Relaxed structures: HfNb3N4

One point defect at a time was put into HfNb3N4: Nb vacancy (site 1 of 2); Nb-on-Hf antisite. The perfect cell has 32 atoms. Its lattice was held, and the atoms relaxed.

HfNb3N4 (Imm2), relaxed in PBEsol (VASP):
{"group": "Imm2", "cell": {"a": 2.99, "b": 10.972, "c": 5.186}, "sites": [["Hf", "2b", 0, 0.5, 0.3326], ["N", "4d", 0, 0.1276, 0.0018], ["N", "4d", 0, 0.3733, 0.9976], ["Nb", "2a", 0, 0, 0.335], ["Nb", "4d", 0, 0.2503, 0.6667]]}

A neutral Nb vacancy (site 1 of 2) in HfNb3N4 (Imm2), 32-atom cell, relaxed in PBEsol (VASP):
{"group": "Fmm2", "cell": {"a": 5.981, "b": 21.943, "c": 10.371}, "sites": [["Hf", "8c", 0, 0.2498, 0.1651], ["Hf", "8d", 0.2417, 0, 0.4157], ["N", "8c", 0, 0.0616, 0.0017], ["N", "8c", 0, 0.0648, 0.4951], ["N", "8c", 0, 0.1856, 0.9977], ["N", "8c", 0, 0.1865, 0.5001], ["N", "16e", 0.2404, 0.0639, 0.2512], ["N", "16e", 0.2468, 0.1859, 0.7499], ["Nb", "4a", 0, 0, 0.177], ["Nb", "8b", 0.25, 0.25, 0.4169], ["Nb", "8c", 0, 0.1224, 0.8324], ["Nb", "8c", 0, 0.1265, 0.3333], ["Nb", "16e", 0.2486, 0.1226, 0.5837]]}

A neutral Nb-on-Hf antisite in HfNb3N4 (Imm2), 32-atom cell, relaxed in PBEsol (VASP):
{"group": "Fmm2", "cell": {"a": 5.981, "b": 21.943, "c": 10.371}, "sites": [["Hf", "4a", 0, 0, 0.1665], ["Hf", "8b", 0.25, 0.25, 0.4163], ["N", "8c", 0, 0.0626, 0.4999], ["N", "8c", 0, 0.0632, 0.9986], ["N", "8c", 0, 0.1861, 0.5008], ["N", "8c", 0, 0.1862, 0.001], ["N", "16e", 0.2482, 0.0632, 0.7508], ["N", "16e", 0.2497, 0.1866, 0.2488], ["Nb", "4a", 0, 0, 0.6656], ["Nb", "8c", 0, 0.1249, 0.8332], ["Nb", "8c", 0, 0.125, 0.3333], ["Nb", "8c", 0, 0.2499, 0.6674], ["Nb", "8d", 0.2488, 0, 0.4169], ["Nb", "16e", 0.2498, 0.1251, 0.5837]]}
